Relaxed structures: Fe4CoNi15

Hydrostatic pressure was applied to Fe4CoNi15. The atoms and the lattice relaxed at each pressure.

Fe4CoNi15 (P4/mmm), spin-polarized, relaxed in HSE06:
{"group": "P4/mmm", "cell": {"a": 3.553, "c": 17.779}, "sites": [["Co", "1a", 0, 0, 0], ["Fe", "2g", 0, 0, 0.1996], ["Fe", "2g", 0, 0, 0.4], ["Ni", "1c", 0.5, 0.5, 0], ["Ni", "2e", 0, 0.5, 0.5], ["Ni", "2h", 0.5, 0.5, 0.202], ["Ni", "2h", 0.5, 0.5, 0.4006], ["Ni", "4i", 0, 0.5, 0.1024], ["Ni", "4i", 0, 0.5, 0.3009]]}

Fe4CoNi15 (P4/mmm), at 3 GPa, spin-polarized, relaxed in r2SCAN:
{"group": "P4/mmm", "cell": {"a": 3.487, "c": 17.543}, "sites": [["Co", "1a", 0, 0, 0], ["Fe", "2g", 0, 0, 0.1998], ["Fe", "2g", 0, 0, 0.3999], ["Ni", "1c", 0.5, 0.5, 0], ["Ni", "2e", 0, 0.5, 0.5], ["Ni", "2h", 0.5, 0.5, 0.1995], ["Ni", "2h", 0.5, 0.5, 0.3999], ["Ni", "4i", 0, 0.5, 0.0998], ["Ni", "4i", 0, 0.5, 0.2998]]}

Fe4CoNi15 (P4/mmm), at 3 GPa, spin-polarized, relaxed in PBEsol:
{"group": "P4/mmm", "cell": {"a": 3.465, "c": 17.394}, "sites": [["Co", "1a", 0, 0, 0], ["Fe", "2g", 0, 0, 0.1993], ["Fe", "2g", 0, 0, 0.3998], ["Ni", "1c", 0.5, 0.5, 0], ["Ni", "2e", 0, 0.5, 0.5], ["Ni", "2h", 0.5, 0.5, 0.1994], ["Ni", "2h", 0.5, 0.5, 0.3998], ["Ni", "4i", 0, 0.5, 0.0992], ["Ni", "4i", 0, 0.5, 0.2996]]}

Fe4CoNi15 (P4/mmm), at 3 GPa, spin-polarized, relaxed in HSE06:
{"group": "P4/mmm", "cell": {"a": 3.533, "c": 17.694}, "sites": [["Co", "1a", 0, 0, 0], ["Fe", "2g", 0, 0, 0.1995], ["Fe", "2g", 0, 0, 0.3999], ["Ni", "1c", 0.5, 0.5, 0], ["Ni", "2e", 0, 0.5, 0.5], ["Ni", "2h", 0.5, 0.5, 0.2019], ["Ni", "2h", 0.5, 0.5, 0.4005], ["Ni", "4i", 0, 0.5, 0.1023], ["Ni", "4i", 0, 0.5, 0.3008]]}

Fe4CoNi15 (P4/mmm), at 6 GPa, spin-polarized, relaxed in r2SCAN:
{"group": "P4/mmm", "cell": {"a": 3.473, "c": 17.45}, "sites": [["Co", "1a", 0, 0, 0], ["Fe", "2g", 0, 0, 0.1997], ["Fe", "2g", 0, 0, 0.3999], ["Ni", "1c", 0.5, 0.5, 0], ["Ni", "2e", 0, 0.5, 0.5], ["Ni", "2h", 0.5, 0.5, 0.1995], ["Ni", "2h", 0.5, 0.5, 0.3999], ["Ni", "4i", 0, 0.5, 0.0998], ["Ni", "4i", 0, 0.5, 0.2997]]}

Fe4CoNi15 (P4/mmm), at 6 GPa, spin-polarized, relaxed in PBEsol:
{"group": "P4/mmm", "cell": {"a": 3.451, "c": 17.324}, "sites": [["Co", "1a", 0, 0, 0], ["Fe", "2g", 0, 0, 0.1993], ["Fe", "2g", 0, 0, 0.3998], ["Ni", "1c", 0.5, 0.5, 0], ["Ni", "2e", 0, 0.5, 0.5], ["Ni", "2h", 0.5, 0.5, 0.1994], ["Ni", "2h", 0.5, 0.5, 0.3998], ["Ni", "4i", 0, 0.5, 0.0993], ["Ni", "4i", 0, 0.5, 0.2996]]}

Fe4CoNi15 (P4/mmm), at 6 GPa, spin-polarized, relaxed in HSE06:
{"group": "P4/mmm", "cell": {"a": 3.515, "c": 17.617}, "sites": [["Co", "1a", 0, 0, 0], ["Fe", "2g", 0, 0, 0.1995], ["Fe", "2g", 0, 0, 0.3999], ["Ni", "1c", 0.5, 0.5, 0], ["Ni", "2e", 0, 0.5, 0.5], ["Ni", "2h", 0.5, 0.5, 0.2018], ["Ni", "2h", 0.5, 0.5, 0.4005], ["Ni", "4i", 0, 0.5, 0.1021], ["Ni", "4i", 0, 0.5, 0.3007]]}

Fe4CoNi15 (P4/mmm), at 12 GPa, spin-polarized, relaxed in r2SCAN (doubtful):
{"group": "P4/mmm", "cell": {"a": 3.448, "c": 17.282}, "sites": [["Co", "1a", 0, 0, 0], ["Fe", "2g", 0, 0, 0.1997], ["Fe", "2g", 0, 0, 0.3999], ["Ni", "1c", 0.5, 0.5, 0], ["Ni", "2e", 0, 0.5, 0.5], ["Ni", "2h", 0.5, 0.5, 0.1995], ["Ni", "2h", 0.5, 0.5, 0.3999], ["Ni", "4i", 0, 0.5, 0.0997], ["Ni", "4i", 0, 0.5, 0.2997]]}

Fe4CoNi15 (P4/mmm), at 12 GPa, spin-polarized, relaxed in PBEsol:
{"group": "P4/mmm", "cell": {"a": 3.426, "c": 17.191}, "sites": [["Co", "1a", 0, 0, 0], ["Fe", "2g", 0, 0, 0.1993], ["Fe", "2g", 0, 0, 0.3998], ["Ni", "1c", 0.5, 0.5, 0], ["Ni", "2e", 0, 0.5, 0.5], ["Ni", "2h", 0.5, 0.5, 0.1994], ["Ni", "2h", 0.5, 0.5, 0.3998], ["Ni", "4i", 0, 0.5, 0.0993], ["Ni", "4i", 0, 0.5, 0.2996]]}

Fe4CoNi15 (P4/mmm), at 12 GPa, spin-polarized, relaxed in HSE06:
{"group": "P4/mmm", "cell": {"a": 3.481, "c": 17.486}, "sites": [["Co", "1a", 0, 0, 0], ["Fe", "2g", 0, 0, 0.1994], ["Fe", "2g", 0, 0, 0.3998], ["Ni", "1c", 0.5, 0.5, 0], ["Ni", "2e", 0, 0.5, 0.5], ["Ni", "2h", 0.5, 0.5, 0.2015], ["Ni", "2h", 0.5, 0.5, 0.4004], ["Ni", "4i", 0, 0.5, 0.1019], ["Ni", "4i", 0, 0.5, 0.3006]]}
